Relaxed structures: Mg2Sc3Ag

In Mg2Sc3Ag, a fraction x of the Mg atoms was replaced by Cd. Every composition used one cell of 12 atoms with 4 of these sites, and the atoms and the lattice relaxed.

Mg2Sc3Ag (P4/mmm), relaxed in PBEsol (our DFT code):
{"group": "P4/mmm", "cell": {"a": 3.489, "c": 10.54}, "sites": [["Ag", "1d", 0.5, 0.5, 0.5], ["Mg", "2h", 0.5, 0.5, 0.1709], ["Sc", "1a", 0, 0, 0], ["Sc", "2g", 0, 0, 0.3468]]}

Mg2Sc3Ag (P4/mmm), relaxed in OFR2 (VASP):
{"group": "P4/mmm", "cell": {"a": 3.489, "c": 10.613}, "sites": [["Ag", "1d", 0.5, 0.5, 0.5], ["Mg", "2h", 0.5, 0.5, 0.1709], ["Sc", "1a", 0, 0, 0], ["Sc", "2g", 0, 0, 0.3467]]}

Mg2Sc3Ag (P4/mmm), relaxed in HSE06 (our DFT code):
{"group": "P4/mmm", "cell": {"a": 3.523, "c": 10.723}, "sites": [["Ag", "1d", 0.5, 0.5, 0.5], ["Mg", "2h", 0.5, 0.5, 0.17], ["Sc", "1a", 0, 0, 0], ["Sc", "2g", 0, 0, 0.346]]}

Mg3CdSc6Ag2 (I4mm), relaxed in PBEsol (our DFT code):
{"group": "I4mm", "cell": {"a": 4.888, "c": 21.223}, "sites": [["Ag", "2a", 0, 0, 0.2516], ["Ag", "2a", 0, 0, 0.7485], ["Cd", "2a", 0, 0, 0.0843], ["Mg", "2a", 0, 0, 0.4149], ["Mg", "2a", 0, 0, 0.5856], ["Mg", "2a", 0, 0, 0.9146], ["Sc", "4b", 0, 0.5, 0.0009], ["Sc", "4b", 0, 0.5, 0.1727], ["Sc", "4b", 0, 0.5, 0.3266]]}

MgCdSc3Ag (I4/mmm), relaxed in PBEsol (our DFT code):
{"group": "I4/mmm", "cell": {"a": 4.86, "c": 21.191}, "sites": [["Ag", "2a", 0, 0, 0], ["Ag", "2b", 0, 0, 0.5], ["Cd", "4e", 0, 0, 0.3337], ["Mg", "4e", 0, 0, 0.1644], ["Sc", "4d", 0, 0.5, 0.25], ["Sc", "8g", 0, 0.5, 0.0776]]}

MgCdSc3Ag (I4/mmm), relaxed in OFR2 (VASP):
{"group": "I4/mmm", "cell": {"a": 4.872, "c": 21.219}, "sites": [["Ag", "2a", 0, 0, 0], ["Ag", "2b", 0, 0, 0.5], ["Cd", "4e", 0, 0, 0.3337], ["Mg", "4e", 0, 0, 0.1644], ["Sc", "4d", 0, 0.5, 0.25], ["Sc", "8g", 0, 0.5, 0.0777]]}

MgCdSc3Ag (I4/mmm), relaxed in HSE06 (our DFT code):
{"group": "I4/mmm", "cell": {"a": 4.926, "c": 21.443}, "sites": [["Ag", "2a", 0, 0, 0], ["Ag", "2b", 0, 0, 0.5], ["Cd", "4e", 0, 0, 0.3335], ["Mg", "4e", 0, 0, 0.1645], ["Sc", "4d", 0, 0.5, 0.25], ["Sc", "8g", 0, 0.5, 0.0779]]}

MgCd3Sc6Ag2 (I4mm), relaxed in PBEsol (our DFT code):
{"group": "I4mm", "cell": {"a": 4.849, "c": 21.138}, "sites": [["Ag", "2a", 0, 0, 0.2489], ["Ag", "2a", 0, 0, 0.7514], ["Cd", "2a", 0, 0, 0.0842], ["Cd", "2a", 0, 0, 0.4158], ["Cd", "2a", 0, 0, 0.585], ["Mg", "2a", 0, 0, 0.9148], ["Sc", "4b", 0, 0.5, 0.0015], ["Sc", "4b", 0, 0.5, 0.1711], ["Sc", "4b", 0, 0.5, 0.3273]]}

Cd2Sc3Ag (P4/mmm), relaxed in r2SCAN (our DFT code):
{"group": "P4/mmm", "cell": {"a": 3.47, "c": 10.562}, "sites": [["Ag", "1d", 0.5, 0.5, 0.5], ["Cd", "2h", 0.5, 0.5, 0.1691], ["Sc", "1a", 0, 0, 0], ["Sc", "2g", 0, 0, 0.3419]]}

Cd2Sc3Ag (P4/mmm), relaxed in PBEsol (our DFT code):
{"group": "P4/mmm", "cell": {"a": 3.432, "c": 10.471}, "sites": [["Ag", "1d", 0.5, 0.5, 0.5], ["Cd", "2h", 0.5, 0.5, 0.169], ["Sc", "1a", 0, 0, 0], ["Sc", "2g", 0, 0, 0.3421]]}

Cd2Sc3Ag (P4/mmm), relaxed in OFR2 (VASP):
{"group": "P4/mmm", "cell": {"a": 3.443, "c": 10.477}, "sites": [["Ag", "1d", 0.5, 0.5, 0.5], ["Cd", "2h", 0.5, 0.5, 0.1691], ["Sc", "1a", 0, 0, 0], ["Sc", "2g", 0, 0, 0.3418]]}
